Relaxed structures: Hf2AlSiGe

In Hf2AlSiGe, every Hf atom was replaced by Sc, Ti, Zr or Nb. Each began in the structure of Hf2AlSiGe, and the atoms and the lattice relaxed within its symmetry.

Hf2AlSiGe (Imm2), relaxed in PBEsol (our DFT code):
{"group": "Imm2", "cell": {"a": 3.821, "b": 7.723, "c": 5.726}, "sites": [["Al", "2b", 0, 0.5, 0.49], ["Ge", "2a", 0, 0, 0.2877], ["Hf", "4d", 0, 0.289, 0.0041], ["Si", "2a", 0, 0, 0.7141]]}

Hf2AlSiGe (Imm2), relaxed in BLYP (VASP):
{"group": "Imm2", "cell": {"a": 3.861, "b": 7.839, "c": 6.055}, "sites": [["Al", "2b", 0, 0.5, 0.4836], ["Ge", "2a", 0, 0, 0.2911], ["Hf", "4d", 0, 0.2856, 0.0068], ["Si", "2a", 0, 0, 0.7118]]}

Hf2AlSiGe (Imm2), relaxed in optPBE-vdW (VASP):
{"group": "Imm2", "cell": {"a": 3.844, "b": 7.803, "c": 5.86}, "sites": [["Al", "2b", 0, 0.5, 0.4882], ["Ge", "2a", 0, 0, 0.2889], ["Hf", "4d", 0, 0.2876, 0.0048], ["Si", "2a", 0, 0, 0.7133]]}

Hf2AlSiGe (Imm2), relaxed in r2SCAN+SOC (our DFT code):
{"group": "Imm2", "cell": {"a": 3.834, "b": 7.772, "c": 5.732}, "sites": [["Al", "2b", 0, 0.5, 0.4895], ["Ge", "2a", 0, 0, 0.2872], ["Hf", "4d", 0, 0.2894, 0.0044], ["Si", "2a", 0, 0, 0.7145]]}

Hf2AlSiGe (Imm2), relaxed in HSE06 (our DFT code):
{"group": "Imm2", "cell": {"a": 3.829, "b": 7.776, "c": 5.781}, "sites": [["Al", "2b", 0, 0.5, 0.489], ["Ge", "2a", 0, 0, 0.288], ["Hf", "4d", 0, 0.289, 0.0046], ["Si", "2a", 0, 0, 0.7138]]}

Sc2AlSiGe (Imm2), relaxed in PBEsol (our DFT code):
{"group": "Imm2", "cell": {"a": 3.918, "b": 7.994, "c": 5.627}, "sites": [["Al", "2a", 0, 0, 0.4924], ["Ge", "2b", 0, 0.5, 0.2875], ["Sc", "4d", 0, 0.2094, 0.0024], ["Si", "2b", 0, 0.5, 0.7153]]}

Sc2AlSiGe (Imm2), relaxed in optPBE-vdW (VASP):
{"group": "Imm2", "cell": {"a": 3.955, "b": 8.092, "c": 5.724}, "sites": [["Al", "2b", 0, 0.5, 0.4913], ["Ge", "2a", 0, 0, 0.2886], ["Sc", "4d", 0, 0.2894, 0.0024], ["Si", "2a", 0, 0, 0.7152]]}

Sc2AlSiGe (Imm2), relaxed in r2SCAN+SOC (our DFT code):
{"group": "Imm2", "cell": {"a": 3.933, "b": 8.075, "c": 5.657}, "sites": [["Al", "2b", 0, 0.5, 0.4921], ["Ge", "2a", 0, 0, 0.2878], ["Sc", "4d", 0, 0.29, 0.0024], ["Si", "2a", 0, 0, 0.7153]]}

Sc2AlSiGe (Imm2), relaxed in HSE06 (our DFT code):
{"group": "Imm2", "cell": {"a": 3.927, "b": 8.06, "c": 5.679}, "sites": [["Al", "2b", 0, 0.5, 0.492], ["Ge", "2a", 0, 0, 0.2882], ["Sc", "4d", 0, 0.2895, 0.0023], ["Si", "2a", 0, 0, 0.7151]]}

Ti2AlSiGe (Imm2), relaxed in PBEsol (our DFT code):
{"group": "Imm2", "cell": {"a": 3.791, "b": 7.275, "c": 5.525}, "sites": [["Al", "2b", 0, 0.5, 0.4916], ["Ge", "2a", 0, 0, 0.2861], ["Si", "2a", 0, 0, 0.7153], ["Ti", "4d", 0, 0.2938, 0.0035]]}

Ti2AlSiGe (Imm2), relaxed in optPBE-vdW (VASP):
{"group": "Imm2", "cell": {"a": 3.811, "b": 7.377, "c": 5.642}, "sites": [["Al", "2b", 0, 0.5, 0.4902], ["Ge", "2a", 0, 0, 0.2876], ["Si", "2a", 0, 0, 0.7142], ["Ti", "4d", 0, 0.2916, 0.004]]}

Ti2AlSiGe (Imm2), relaxed in r2SCAN+SOC (our DFT code):
{"group": "Imm2", "cell": {"a": 3.812, "b": 7.335, "c": 5.519}, "sites": [["Al", "2b", 0, 0.5, 0.4912], ["Ge", "2a", 0, 0, 0.2851], ["Si", "2a", 0, 0, 0.7161], ["Ti", "4d", 0, 0.2944, 0.0038]]}

Ti2AlSiGe (Imm2), relaxed in HSE06 (our DFT code):
{"group": "Imm2", "cell": {"a": 3.819, "b": 7.291, "c": 5.496}, "sites": [["Al", "2b", 0, 0.5, 0.4913], ["Ge", "2a", 0, 0, 0.2839], ["Si", "2a", 0, 0, 0.7175], ["Ti", "4d", 0, 0.2957, 0.0036]]}

Zr2AlSiGe (Imm2), relaxed in PBEsol (our DFT code):
{"group": "Imm2", "cell": {"a": 3.848, "b": 7.868, "c": 5.728}, "sites": [["Al", "2b", 0, 0.5, 0.4906], ["Ge", "2a", 0, 0, 0.2881], ["Si", "2a", 0, 0, 0.7138], ["Zr", "4d", 0, 0.2886, 0.0037]]}

Zr2AlSiGe (Imm2), relaxed in optPBE-vdW (VASP):
{"group": "Imm2", "cell": {"a": 3.876, "b": 7.955, "c": 5.853}, "sites": [["Al", "2b", 0, 0.5, 0.4889], ["Ge", "2a", 0, 0, 0.2894], ["Si", "2a", 0, 0, 0.7131], ["Zr", "4d", 0, 0.2871, 0.0043]]}

Zr2AlSiGe (Imm2), relaxed in r2SCAN+SOC (our DFT code):
{"group": "Imm2", "cell": {"a": 3.871, "b": 7.937, "c": 5.747}, "sites": [["Al", "2b", 0, 0.5, 0.49], ["Ge", "2a", 0, 0, 0.2875], ["Si", "2a", 0, 0, 0.7144], ["Zr", "4d", 0, 0.289, 0.0041]]}

Zr2AlSiGe (Imm2), relaxed in HSE06 (our DFT code):
{"group": "Imm2", "cell": {"a": 3.863, "b": 7.903, "c": 5.748}, "sites": [["Al", "2b", 0, 0.5, 0.49], ["Ge", "2a", 0, 0, 0.2878], ["Si", "2a", 0, 0, 0.7142], ["Zr", "4d", 0, 0.2889, 0.004]]}

Nb2AlSiGe (Imm2), relaxed in PBEsol (our DFT code):
{"group": "Imm2", "cell": {"a": 3.638, "b": 7.304, "c": 5.903}, "sites": [["Al", "2b", 0, 0.5, 0.487], ["Ge", "2a", 0, 0, 0.2957], ["Nb", "4d", 0, 0.2822, 0.0063], ["Si", "2a", 0, 0, 0.7048]]}

Nb2AlSiGe (Imm2), relaxed in BLYP (VASP) (doubtful: it relaxed to a cell whose proportions differ from the given one's by over 8%):
{"group": "Imm2", "cell": {"a": 3.721, "b": 7.281, "c": 6.361}, "sites": [["Al", "2b", 0, 0.5, 0.5306], ["Ge", "2a", 0, 0, 0.6945], ["Nb", "4d", 0, 0.2708, 0.9876], ["Si", "2a", 0, 0, 0.2997]]}

Nb2AlSiGe (Imm2), relaxed in optPBE-vdW (VASP):
{"group": "Imm2", "cell": {"a": 3.665, "b": 7.326, "c": 6.091}, "sites": [["Al", "2b", 0, 0.5, 0.4827], ["Ge", "2a", 0, 0, 0.2986], ["Nb", "4d", 0, 0.2782, 0.0078], ["Si", "2a", 0, 0, 0.703]]}

Nb2AlSiGe (Imm2), relaxed in r2SCAN+SOC (our DFT code):
{"group": "Imm2", "cell": {"a": 3.654, "b": 7.352, "c": 5.912}, "sites": [["Al", "2b", 0, 0.5, 0.4856], ["Ge", "2a", 0, 0, 0.2956], ["Nb", "4d", 0, 0.2819, 0.0071], ["Si", "2a", 0, 0, 0.7046]]}

Nb2AlSiGe (Imm2), relaxed in HSE06 (our DFT code):
{"group": "Imm2", "cell": {"a": 3.635, "b": 7.186, "c": 6.067}, "sites": [["Al", "2b", 0, 0.5, 0.4809], ["Ge", "2a", 0, 0, 0.3024], ["Nb", "4d", 0, 0.2741, 0.0084], ["Si", "2a", 0, 0, 0.7]]}

Ti2AlSiGe (Imm2), held on the lattice of Hf2AlSiGe, relaxed in r2SCAN (our DFT code):
{"group": "Imm2", "cell": {"a": 3.836, "b": 7.776, "c": 5.735}, "sites": [["Al", "2b", 0, 0.5, 0.4892], ["Ge", "2a", 0, 0, 0.2874], ["Si", "2a", 0, 0, 0.7121], ["Ti", "4d", 0, 0.2916, 0.0056]]}

Ti2AlSiGe (Imm2), held on the lattice of Hf2AlSiGe, relaxed in PBEsol (our DFT code):
{"group": "Imm2", "cell": {"a": 3.821, "b": 7.723, "c": 5.725}, "sites": [["Al", "2a", 0, 0, 0.4897], ["Ge", "2b", 0, 0.5, 0.288], ["Si", "2b", 0, 0.5, 0.7119], ["Ti", "4d", 0, 0.2085, 0.0052]]}

Ti2AlSiGe (Imm2), held on the lattice of Hf2AlSiGe, relaxed in optPBE-vdW (VASP):
{"group": "Imm2", "cell": {"a": 3.844, "b": 7.803, "c": 5.86}, "sites": [["Al", "2b", 0, 0.5, 0.4877], ["Ge", "2a", 0, 0, 0.2895], ["Si", "2a", 0, 0, 0.7107], ["Ti", "4d", 0, 0.2893, 0.0061]]}

Ti2AlSiGe (Imm2), held on the lattice of Hf2AlSiGe, relaxed in r2SCAN+SOC (our DFT code):
{"group": "Imm2", "cell": {"a": 3.834, "b": 7.772, "c": 5.733}, "sites": [["Al", "2b", 0, 0.5, 0.4892], ["Ge", "2a", 0, 0, 0.2873], ["Si", "2a", 0, 0, 0.7121], ["Ti", "4d", 0, 0.2918, 0.0057]]}

Ti2AlSiGe (Imm2), held on the lattice of Hf2AlSiGe, relaxed in HSE06 (our DFT code):
{"group": "Imm2", "cell": {"a": 3.832, "b": 7.777, "c": 5.777}, "sites": [["Al", "2b", 0, 0.5, 0.4885], ["Ge", "2a", 0, 0, 0.2873], ["Si", "2a", 0, 0, 0.7115], ["Ti", "4d", 0, 0.2921, 0.0063]]}
